Crystal record: W2GeSi3 (P4mm)

The starting structure is that of WSi2 (I4/mmm), with 1/4 of the Si replaced by Ge in one ordered arrangement.

Structure relaxed by PBEsol in a DFT program. Relaxed separately: the machine-learned potential PET-MAD-S 1.6.

Computing times, on virtual CPUs of a shared Intel Xeon (Granite Rapids) server
Method | k-points | One run
PBEsol | 11×11×5 | 36 s on 1 CPU
r2SCAN | 11×11×5 | 3.4 min on 1 CPU
PET-MAD-S 1.6 | n/a | under 1 s on 1 CPU
One run is the wall time to compute the 6-atom cell from scratch, at fixed geometry with those k-points, plus any analysis of its bands, orbitals and charges, which differs between methods.

The plasma energy is the unscreened one, from the bands' slopes on the Fermi surface, which was sampled on a fine grid of its own, and not on the k-mesh. It is not the plasmon's energy, which is shifted by transitions between bands. Among metals that have been measured, Drude fits to optical data mostly come within 10% of such values for simple and noble metals. They are up to about 40% lower for transition metals and their compounds, and lower still for strongly correlated ones. The mean over directions is a root mean square. Spin-orbit coupling can matter with W: in tests on metals with 5d elements, it lowered the plasma energy by 5% typically and 17% at most. The resistivity is only the part that phonons cause in a perfect, ordered crystal, by the Boltzmann equation with harmonic phonons and no thermal expansion. In tests, half of 39 compounds measured 1.2 to 2 times PBEsol's, in part from their defects. A third measured more, carbides often several times as much, and a few somewhat less. Spin-orbit coupling is left out, and can matter with W: in tests with Ta, W, Re, Ir and Pt, leaving it out put the resistivity 4 to 36% low. The mean over directions is the inverse of the mean conductivity, and is near a polycrystal's value.

The crystal is tetragonal (P4mm). Its primitive cell in extended XYZ format, in Å:
6
Lattice="3.228 0 0 0 3.228 0 0 0 7.9129" pbc="T T T"
Si 0 0 5.292
Si 1.614 1.614 6.594
Si 1.614 1.614 1.255
Ge 0 0 2.655
W 0 0 7.894
W 1.614 1.614 4.005

Property | PBEsol | PET-MAD-S 1.6
Formation energy (eV/atom) | −0.330 | −0.184
Volume per atom (Å³) | 13.74 | 13.76
Resistivity from phonons at 300 K (mean over directions), in μΩ cm | 13.2 | n/a
Drude plasma energy (mean over directions), in eV | 2.77 | n/a

It has no band gap in PBEsol, and the states at the Fermi level are mainly W d.

At 0 K, PBEsol finds no imaginary vibration in a supercell of 108 atoms.